Relaxed structures: CH7F5N6O2S

Hydrostatic pressure was applied to CH7F5N6O2S. The atoms and the lattice relaxed at each pressure.

CH7F5N6O2S (P-1), relaxed in r2SCAN+D3(BJ):
{"group": "P-1", "cell": {"a": 6.855, "b": 7.708, "c": 8.367, "alpha": 94.27, "beta": 107.12, "gamma": 97.09}, "sites": [["C", "2i", 0.3333, 0.6352, 0.4441], ["F", "2i", 0.0649, 0.2347, 0.9088], ["F", "2i", 0.0733, 0.2211, 0.6407], ["F", "2i", 0.0866, 0.0021, 0.2721], ["F", "2i", 0.1935, 0.9744, 0.9344], ["F", "2i", 0.2022, 0.9672, 0.6666], ["H", "2i", 0.0298, 0.5761, 0.8168], ["H", "2i", 0.1579, 0.3071, 0.1959], ["H", "2i", 0.175, 0.4555, 0.5354], ["H", "2i", 0.2984, 0.6028, 0.1904], ["H", "2i", 0.3452, 0.6205, 0.6879], ["H", "2i", 0.4547, 0.1663, 0.4069], ["H", "2i", 0.4654, 0.1889, 0.6176], ["N", "2i", 0.1095, 0.4026, 0.258], ["N", "2i", 0.254, 0.5556, 0.2873], ["N", "2i", 0.2717, 0.5708, 0.5663], ["N", "2i", 0.3867, 0.2171, 0.8419], ["N", "2i", 0.47, 0.7826, 0.4735], ["N", "2i", 0.49, 0.2769, 0.9994], ["O", "2i", 0.339, 0.6301, 0.9816], ["O", "2i", 0.432, 0.2478, 0.1238], ["S", "2i", 0.1447, 0.1036, 0.7925]]}

CH7F5N6O2S (P-1), relaxed in rVV10:
{"group": "P-1", "cell": {"a": 6.828, "b": 7.782, "c": 8.508, "alpha": 94.91, "beta": 107.11, "gamma": 97.34}, "sites": [["C", "2i", 0.3276, 0.633, 0.4374], ["F", "2i", 0.0639, 0.2381, 0.9108], ["F", "2i", 0.0754, 0.2228, 0.6405], ["F", "2i", 0.0938, 0.0023, 0.2744], ["F", "2i", 0.1916, 0.972, 0.9349], ["F", "2i", 0.2034, 0.9639, 0.6654], ["H", "2i", 0.0367, 0.6017, 0.8124], ["H", "2i", 0.1641, 0.296, 0.1975], ["H", "2i", 0.1835, 0.4499, 0.5361], ["H", "2i", 0.2813, 0.5948, 0.184], ["H", "2i", 0.3533, 0.6232, 0.6828], ["H", "2i", 0.459, 0.1609, 0.4214], ["H", "2i", 0.4801, 0.188, 0.6314], ["N", "2i", 0.1097, 0.3874, 0.2603], ["N", "2i", 0.2432, 0.5486, 0.283], ["N", "2i", 0.277, 0.5683, 0.563], ["N", "2i", 0.3949, 0.2179, 0.8441], ["N", "2i", 0.4572, 0.7861, 0.461], ["N", "2i", 0.4993, 0.2789, 0.0019], ["O", "2i", 0.327, 0.6251, 0.9798], ["O", "2i", 0.4411, 0.2486, 0.1259], ["S", "2i", 0.1452, 0.1037, 0.793]]}

CH7F5N6O2S (P-1), at 1 GPa, relaxed in r2SCAN+D3(BJ):
{"group": "P-1", "cell": {"a": 6.712, "b": 7.45, "c": 8.329, "alpha": 95.19, "beta": 106.55, "gamma": 96.1}, "sites": [["C", "2i", 0.3377, 0.6376, 0.4496], ["F", "2i", 0.0619, 0.2455, 0.9102], ["F", "2i", 0.0704, 0.2272, 0.6405], ["F", "2i", 0.1012, 0.9953, 0.2735], ["F", "2i", 0.1798, 0.9691, 0.9305], ["F", "2i", 0.19, 0.9584, 0.6618], ["H", "2i", 0.0302, 0.5689, 0.8166], ["H", "2i", 0.155, 0.3017, 0.1959], ["H", "2i", 0.1696, 0.4556, 0.5357], ["H", "2i", 0.3055, 0.6053, 0.1949], ["H", "2i", 0.3412, 0.6229, 0.692], ["H", "2i", 0.4477, 0.1609, 0.3971], ["H", "2i", 0.4544, 0.183, 0.6082], ["N", "2i", 0.108, 0.4035, 0.2592], ["N", "2i", 0.2605, 0.5561, 0.2916], ["N", "2i", 0.2696, 0.5726, 0.5696], ["N", "2i", 0.3854, 0.212, 0.8395], ["N", "2i", 0.479, 0.7868, 0.4824], ["N", "2i", 0.4902, 0.2721, 0.9976], ["O", "2i", 0.3371, 0.6322, 0.9834], ["O", "2i", 0.4321, 0.2403, 0.1224], ["S", "2i", 0.1373, 0.104, 0.7907]]}

CH7F5N6O2S (P-1), at 1 GPa, relaxed in rVV10:
{"group": "P-1", "cell": {"a": 6.712, "b": 7.522, "c": 8.45, "alpha": 95.61, "beta": 106.56, "gamma": 96.15}, "sites": [["C", "2i", 0.3327, 0.6356, 0.4436], ["F", "2i", 0.0616, 0.2491, 0.9119], ["F", "2i", 0.0729, 0.2271, 0.6392], ["F", "2i", 0.1058, 0.996, 0.2741], ["F", "2i", 0.1799, 0.9674, 0.9334], ["F", "2i", 0.1927, 0.9538, 0.6624], ["H", "2i", 0.0369, 0.5897, 0.813], ["H", "2i", 0.1594, 0.2926, 0.1963], ["H", "2i", 0.177, 0.4503, 0.5367], ["H", "2i", 0.2906, 0.599, 0.1889], ["H", "2i", 0.3488, 0.6243, 0.6878], ["H", "2i", 0.4503, 0.1578, 0.4097], ["H", "2i", 0.4673, 0.183, 0.6207], ["N", "2i", 0.1077, 0.3908, 0.2606], ["N", "2i", 0.2514, 0.5505, 0.2875], ["N", "2i", 0.2739, 0.57, 0.5668], ["N", "2i", 0.3928, 0.2122, 0.8414], ["N", "2i", 0.4677, 0.7897, 0.4714], ["N", "2i", 0.4979, 0.2742, 0.9999], ["O", "2i", 0.328, 0.6273, 0.9823], ["O", "2i", 0.4401, 0.2419, 0.1249], ["S", "2i", 0.1389, 0.1035, 0.7918]]}

CH7F5N6O2S (P-1), at 2 GPa, relaxed in r2SCAN+D3(BJ):
{"group": "P-1", "cell": {"a": 6.609, "b": 7.307, "c": 8.282, "alpha": 95.6, "beta": 106.26, "gamma": 95.46}, "sites": [["C", "2i", 0.3393, 0.6379, 0.4524], ["F", "2i", 0.0603, 0.2509, 0.9112], ["F", "2i", 0.0689, 0.2296, 0.6399], ["F", "2i", 0.109, 0.9921, 0.2738], ["F", "2i", 0.1739, 0.9658, 0.9296], ["F", "2i", 0.1849, 0.9529, 0.6597], ["H", "2i", 0.0304, 0.5675, 0.8174], ["H", "2i", 0.1559, 0.2975, 0.1957], ["H", "2i", 0.1657, 0.4537, 0.5351], ["H", "2i", 0.3097, 0.606, 0.1967], ["H", "2i", 0.3367, 0.6224, 0.6945], ["H", "2i", 0.4461, 0.1583, 0.391], ["H", "2i", 0.449, 0.1796, 0.6027], ["N", "2i", 0.1081, 0.4022, 0.2593], ["N", "2i", 0.2641, 0.5553, 0.2935], ["N", "2i", 0.2668, 0.5721, 0.5711], ["N", "2i", 0.386, 0.2089, 0.8384], ["N", "2i", 0.4828, 0.7885, 0.4876], ["N", "2i", 0.4914, 0.2695, 0.9973], ["O", "2i", 0.3354, 0.6318, 0.9835], ["O", "2i", 0.4334, 0.2351, 0.1226], ["S", "2i", 0.1341, 0.1036, 0.7901]]}

CH7F5N6O2S (P-1), at 2 GPa, relaxed in rVV10:
{"group": "P-1", "cell": {"a": 6.623, "b": 7.365, "c": 8.399, "alpha": 96.09, "beta": 106.21, "gamma": 95.38}, "sites": [["C", "2i", 0.3356, 0.6364, 0.4473], ["F", "2i", 0.0606, 0.2565, 0.9133], ["F", "2i", 0.0711, 0.2305, 0.6386], ["F", "2i", 0.1138, 0.991, 0.2737], ["F", "2i", 0.173, 0.9646, 0.9323], ["F", "2i", 0.1858, 0.9483, 0.6598], ["H", "2i", 0.0365, 0.5842, 0.8138], ["H", "2i", 0.158, 0.2889, 0.1959], ["H", "2i", 0.1726, 0.4499, 0.5367], ["H", "2i", 0.2965, 0.6002, 0.1914], ["H", "2i", 0.3447, 0.6247, 0.691], ["H", "2i", 0.4462, 0.1559, 0.4024], ["H", "2i", 0.4596, 0.1803, 0.6142], ["N", "2i", 0.1072, 0.3915, 0.2609], ["N", "2i", 0.2569, 0.5501, 0.2901], ["N", "2i", 0.2713, 0.5706, 0.569], ["N", "2i", 0.3921, 0.2088, 0.8398], ["N", "2i", 0.4739, 0.7912, 0.4777], ["N", "2i", 0.498, 0.271, 0.999], ["O", "2i", 0.3278, 0.628, 0.9831], ["O", "2i", 0.4406, 0.2361, 0.1247], ["S", "2i", 0.1352, 0.1039, 0.7912]]}

CH7F5N6O2S (P-1), at 3 GPa, relaxed in r2SCAN+D3(BJ):
{"group": "P-1", "cell": {"a": 6.521, "b": 7.198, "c": 8.251, "alpha": 96.13, "beta": 105.96, "gamma": 94.95}, "sites": [["C", "2i", 0.3405, 0.638, 0.4541], ["F", "2i", 0.06, 0.2562, 0.9131], ["F", "2i", 0.068, 0.2329, 0.6405], ["F", "2i", 0.1156, 0.9879, 0.2736], ["F", "2i", 0.169, 0.9638, 0.9279], ["F", "2i", 0.18, 0.9497, 0.6572], ["H", "2i", 0.0307, 0.5695, 0.8174], ["H", "2i", 0.1577, 0.2922, 0.1962], ["H", "2i", 0.1632, 0.4522, 0.5343], ["H", "2i", 0.3119, 0.6049, 0.1975], ["H", "2i", 0.3339, 0.6227, 0.696], ["H", "2i", 0.4449, 0.1554, 0.3876], ["H", "2i", 0.4455, 0.1773, 0.5998], ["N", "2i", 0.1087, 0.3994, 0.26], ["N", "2i", 0.2653, 0.5718, 0.572], ["N", "2i", 0.2665, 0.5535, 0.2945], ["N", "2i", 0.3869, 0.2067, 0.8375], ["N", "2i", 0.4854, 0.7899, 0.4905], ["N", "2i", 0.4933, 0.2674, 0.9969], ["O", "2i", 0.333, 0.6312, 0.9836], ["O", "2i", 0.4358, 0.2302, 0.1225], ["S", "2i", 0.1315, 0.1043, 0.7896]]}

CH7F5N6O2S (P-1), at 3 GPa, relaxed in rVV10:
{"group": "P-1", "cell": {"a": 6.542, "b": 7.256, "c": 8.359, "alpha": 96.56, "beta": 105.9, "gamma": 94.83}, "sites": [["C", "2i", 0.3374, 0.6366, 0.4496], ["F", "2i", 0.06, 0.2617, 0.9148], ["F", "2i", 0.0702, 0.233, 0.6386], ["F", "2i", 0.12, 0.9871, 0.2735], ["F", "2i", 0.1683, 0.9627, 0.9311], ["F", "2i", 0.1812, 0.9447, 0.6575], ["H", "2i", 0.0363, 0.5827, 0.8144], ["H", "2i", 0.1586, 0.2852, 0.1958], ["H", "2i", 0.1693, 0.4488, 0.536], ["H", "2i", 0.3005, 0.6002, 0.1928], ["H", "2i", 0.3412, 0.6247, 0.693], ["H", "2i", 0.4438, 0.1543, 0.3973], ["H", "2i", 0.4546, 0.1783, 0.6098], ["N", "2i", 0.1074, 0.3906, 0.261], ["N", "2i", 0.2605, 0.5492, 0.2915], ["N", "2i", 0.2692, 0.5705, 0.5702], ["N", "2i", 0.3926, 0.2064, 0.8388], ["N", "2i", 0.4778, 0.7921, 0.482], ["N", "2i", 0.4989, 0.2687, 0.9986], ["O", "2i", 0.3267, 0.6276, 0.9832], ["O", "2i", 0.442, 0.2313, 0.1246], ["S", "2i", 0.1328, 0.1043, 0.7907]]}
